Relaxed structures: Ni4Cu4Zn

In Ni4Cu4Zn, one Cu atom in 12 was replaced by Pd or Au. All runs used one cell of 27 atoms, in which the atoms and the lattice relaxed.

Ni4Cu4Zn (I4/mmm), relaxed in PBEsol (our DFT code):
{"group": "I4/mmm", "cell": {"a": 7.447, "c": 3.565}, "sites": [["Cu", "8h", 0.1687, 0.1687, 0.5], ["Ni", "8i", 0, 0.3382, 0], ["Zn", "2a", 0, 0, 0]]}

Ni4Cu4Zn (I4/mmm), relaxed in SOGGA (VASP):
{"group": "I4/mmm", "cell": {"a": 7.427, "c": 3.556}, "sites": [["Cu", "8h", 0.1688, 0.1688, 0.5], ["Ni", "8i", 0, 0.3382, 0], ["Zn", "2a", 0, 0, 0]]}

Ni4Cu4Zn (I4/mmm), relaxed in HSE06 (our DFT code):
{"group": "I4/mmm", "cell": {"a": 7.487, "c": 3.643}, "sites": [["Cu", "8h", 0.1693, 0.1693, 0.5], ["Ni", "8i", 0, 0.3381, 0], ["Zn", "2a", 0, 0, 0]]}

Pd substituting for Cu in Ni4Cu4Zn (I4/mmm), 1 in 12, relaxed in r2SCAN (our DFT code):
{"group": "Fmm2", "cell": {"a": 10.652, "b": 10.76, "c": 10.588}, "sites": [["Cu", "4a", 0, 0, 0.6688], ["Cu", "8c", 0, 0.1667, 0.831], ["Cu", "8c", 0, 0.1688, 0.167], ["Cu", "8d", 0.1719, 0, 0.5023], ["Cu", "16e", 0.1686, 0.1669, 0.9999], ["Ni", "8d", 0.1687, 0, 0.8308], ["Ni", "8d", 0.1709, 0, 0.1675], ["Ni", "16e", 0.1694, 0.1666, 0.6691], ["Ni", "16e", 0.1718, 0.1685, 0.3303], ["Pd", "4a", 0, 0, 0.3339], ["Zn", "4a", 0, 0, 0.9999], ["Zn", "8c", 0, 0.1678, 0.5015]]}

Pd substituting for Cu in Ni4Cu4Zn (I4/mmm), 1 in 12, relaxed in PBEsol (our DFT code):
{"group": "Fmm2", "cell": {"a": 10.62, "b": 10.726, "c": 10.557}, "sites": [["Cu", "4a", 0, 0, 0.6687], ["Cu", "8c", 0, 0.1667, 0.831], ["Cu", "8c", 0, 0.1687, 0.167], ["Cu", "8d", 0.1717, 0, 0.5022], ["Cu", "16e", 0.1686, 0.1668, 0.9998], ["Ni", "8d", 0.1685, 0, 0.8309], ["Ni", "8d", 0.1708, 0, 0.1676], ["Ni", "16e", 0.1693, 0.1666, 0.669], ["Ni", "16e", 0.1715, 0.1683, 0.3304], ["Pd", "4a", 0, 0, 0.3337], ["Zn", "4a", 0, 0, 0.9999], ["Zn", "8c", 0, 0.1678, 0.5015]]}

Pd substituting for Cu in Ni4Cu4Zn (I4/mmm), 1 in 12, relaxed in SOGGA (VASP):
{"group": "Fmm2", "cell": {"a": 10.59, "b": 10.699, "c": 10.53}, "sites": [["Cu", "4a", 0, 0, 0.6688], ["Cu", "8c", 0, 0.1667, 0.831], ["Cu", "8c", 0, 0.1687, 0.1671], ["Cu", "8d", 0.1715, 0, 0.5021], ["Cu", "16e", 0.1687, 0.1668, 0.9999], ["Ni", "8d", 0.1686, 0, 0.831], ["Ni", "8d", 0.1707, 0, 0.1676], ["Ni", "16e", 0.1693, 0.1666, 0.6691], ["Ni", "16e", 0.1713, 0.1682, 0.3304], ["Pd", "4a", 0, 0, 0.3334], ["Zn", "4a", 0, 0, 0], ["Zn", "8c", 0, 0.1678, 0.5014]]}

Pd substituting for Cu in Ni4Cu4Zn (I4/mmm), 1 in 12, relaxed in HSE06 (our DFT code):
{"group": "Fmm2", "cell": {"a": 10.697, "b": 10.959, "c": 10.584}, "sites": [["Cu", "4a", 0, 0, 0.6691], ["Cu", "8c", 0, 0.1666, 0.8304], ["Cu", "8c", 0, 0.1686, 0.1679], ["Cu", "8d", 0.1725, 0, 0.5021], ["Cu", "16e", 0.169, 0.1669, 0], ["Ni", "8d", 0.1681, 0, 0.831], ["Ni", "8d", 0.1708, 0, 0.1676], ["Ni", "16e", 0.1692, 0.1666, 0.6689], ["Ni", "16e", 0.1716, 0.1685, 0.3304], ["Pd", "4a", 0, 0, 0.3341], ["Zn", "4a", 0, 0, 0.0001], ["Zn", "8c", 0, 0.1672, 0.5008]]}

Au substituting for Cu in Ni4Cu4Zn (I4/mmm), 1 in 12, relaxed in r2SCAN (our DFT code):
{"group": "Fmm2", "cell": {"a": 10.645, "b": 10.798, "c": 10.653}, "sites": [["Au", "4a", 0, 0, 0.6668], ["Cu", "4a", 0, 0, 0.3306], ["Cu", "8c", 0, 0.1663, 0.169], ["Cu", "8c", 0, 0.1699, 0.8341], ["Cu", "8d", 0.1722, 0, 0.4967], ["Cu", "16e", 0.1688, 0.1668, 0.0002], ["Ni", "8d", 0.1689, 0, 0.1694], ["Ni", "8d", 0.1721, 0, 0.8337], ["Ni", "16e", 0.1694, 0.1667, 0.3309], ["Ni", "16e", 0.1723, 0.1695, 0.6696], ["Zn", "4a", 0, 0, 0.0009], ["Zn", "8c", 0, 0.1698, 0.4965]]}

Au substituting for Cu in Ni4Cu4Zn (I4/mmm), 1 in 12, relaxed in PBEsol (our DFT code):
{"group": "Fmm2", "cell": {"a": 10.614, "b": 10.767, "c": 10.616}, "sites": [["Au", "4a", 0, 0, 0.6669], ["Cu", "4a", 0, 0, 0.3307], ["Cu", "8c", 0, 0.1663, 0.169], ["Cu", "8c", 0, 0.1698, 0.834], ["Cu", "8d", 0.172, 0, 0.4969], ["Cu", "16e", 0.1688, 0.1667, 0.0002], ["Ni", "8d", 0.1688, 0, 0.1692], ["Ni", "8d", 0.1719, 0, 0.8337], ["Ni", "16e", 0.1693, 0.1667, 0.331], ["Ni", "16e", 0.172, 0.1693, 0.6695], ["Zn", "4a", 0, 0, 0.0008], ["Zn", "8c", 0, 0.1697, 0.4966]]}

Au substituting for Cu in Ni4Cu4Zn (I4/mmm), 1 in 12, relaxed in SOGGA (VASP):
{"group": "Fmm2", "cell": {"a": 10.582, "b": 10.739, "c": 10.588}, "sites": [["Au", "4a", 0, 0, 0.6672], ["Cu", "4a", 0, 0, 0.3306], ["Cu", "8c", 0, 0.1663, 0.169], ["Cu", "8c", 0, 0.1697, 0.8339], ["Cu", "8d", 0.1718, 0, 0.497], ["Cu", "16e", 0.1689, 0.1667, 0.0002], ["Ni", "8d", 0.1688, 0, 0.1692], ["Ni", "8d", 0.1718, 0, 0.8336], ["Ni", "16e", 0.1693, 0.1667, 0.331], ["Ni", "16e", 0.1719, 0.1692, 0.6695], ["Zn", "4a", 0, 0, 0.0007], ["Zn", "8c", 0, 0.1696, 0.4968]]}

Au substituting for Cu in Ni4Cu4Zn (I4/mmm), 1 in 12, relaxed in HSE06 (our DFT code):
{"group": "Fmm2", "cell": {"a": 10.666, "b": 10.994, "c": 10.675}, "sites": [["Au", "4a", 0, 0, 0.3329], ["Cu", "4a", 0, 0, 0.6699], ["Cu", "8c", 0, 0.1662, 0.8305], ["Cu", "8c", 0, 0.1697, 0.1667], ["Cu", "8d", 0.1725, 0, 0.5031], ["Cu", "16e", 0.1692, 0.1668, 0.9998], ["Ni", "8d", 0.1687, 0, 0.8309], ["Ni", "8d", 0.1717, 0, 0.1662], ["Ni", "16e", 0.1693, 0.1667, 0.669], ["Ni", "16e", 0.1717, 0.1694, 0.3306], ["Zn", "4a", 0, 0, 0.999], ["Zn", "8c", 0, 0.1693, 0.503]]}
